Relaxed structures: BaMn2Sb2

A uniaxial stress strained BaMn2Sb2 along [110]. Positive strain is tensile. Indices refer to the conventional cell of the ordered crystal (I4/mmm). The atoms and the rest of the lattice relaxed, so that the only stress is the imposed one.

BaMn2Sb2 (I4/mmm), spin-polarized, not the ground state, relaxed in PBEsol (VASP):
{"group": "I4/mmm", "cell": {"a": 4.442, "c": 12.527}, "sites": [["Ba", "2a", 0, 0, 0], ["Mn", "4d", 0, 0.5, 0.25], ["Sb", "4e", 0, 0, 0.3648]]}

BaMn2Sb2 (I4/mmm), -2.4% uniaxial strain along [110], spin-polarized, not the ground state, relaxed in PBEsol (VASP):
{"group": "Fmmm", "cell": {"a": 6.131, "b": 6.286, "c": 12.779}, "sites": [["Ba", "4a", 0, 0, 0], ["Mn", "8f", 0.25, 0.25, 0.25], ["Sb", "8i", 0, 0, 0.3649]]}

BaMn2Sb2 (I4/mmm), -1.2% uniaxial strain along [110], spin-polarized, not the ground state, relaxed in PBEsol (VASP):
{"group": "Fmmm", "cell": {"a": 6.206, "b": 6.287, "c": 12.64}, "sites": [["Ba", "4a", 0, 0, 0], ["Mn", "8f", 0.25, 0.25, 0.25], ["Sb", "8i", 0, 0, 0.3649]]}

BaMn2Sb2 (I4/mmm), +1.2% uniaxial strain along [110], spin-polarized, not the ground state, relaxed in PBEsol (VASP):
{"group": "Fmmm", "cell": {"a": 6.275, "b": 6.357, "c": 12.427}, "sites": [["Ba", "4a", 0, 0, 0], ["Mn", "8f", 0.25, 0.25, 0.25], ["Sb", "8i", 0, 0, 0.3646]]}

BaMn2Sb2 (I4/mmm), +2.4% uniaxial strain along [110], spin-polarized, not the ground state, relaxed in PBEsol (VASP):
{"group": "Fmmm", "cell": {"a": 6.27, "b": 6.432, "c": 12.333}, "sites": [["Ba", "4a", 0, 0, 0], ["Mn", "8f", 0.25, 0.25, 0.25], ["Sb", "8i", 0, 0, 0.3644]]}

BaMn2Sb2 (I4/mmm), +2.4% uniaxial strain along [110], other dimensions held, spin-polarized, not the ground state, relaxed in PBEsol (VASP):
{"group": "Fmmm", "cell": {"a": 6.281, "b": 6.432, "c": 12.526}, "sites": [["Ba", "4a", 0, 0, 0], ["Mn", "8f", 0.25, 0.25, 0.25], ["Sb", "8i", 0, 0, 0.3636]]}
